Relaxed structures: Ag2ClBr

In Ag2ClBr, every Ag atom was replaced by Li, Cu or Au. Each began in the structure of Ag2ClBr, and the atoms and the lattice relaxed within its symmetry.

Ag2ClBr (Amm2), unstable to distortion according to a learned potential, relaxed in PBEsol (VASP):
{"group": "Amm2", "cell": {"a": 3.829, "b": 3.751, "c": 11.784}, "sites": [["Ag", "2a", 0, 0, 0.5773], ["Ag", "2b", 0.5, 0, 0.3872], ["Br", "2b", 0.5, 0, 0.1499], ["Cl", "2a", 0, 0, 0.8856]]}

Li2ClBr (Amm2), unstable to distortion according to a learned potential, relaxed in PBEsol (VASP):
{"group": "Amm2", "cell": {"a": 3.596, "b": 3.451, "c": 12.549}, "sites": [["Br", "2b", 0.5, 0, 0.1536], ["Cl", "2a", 0, 0, 0.9032], ["Li", "2a", 0, 0, 0.5887], ["Li", "2b", 0.5, 0, 0.3545]]}
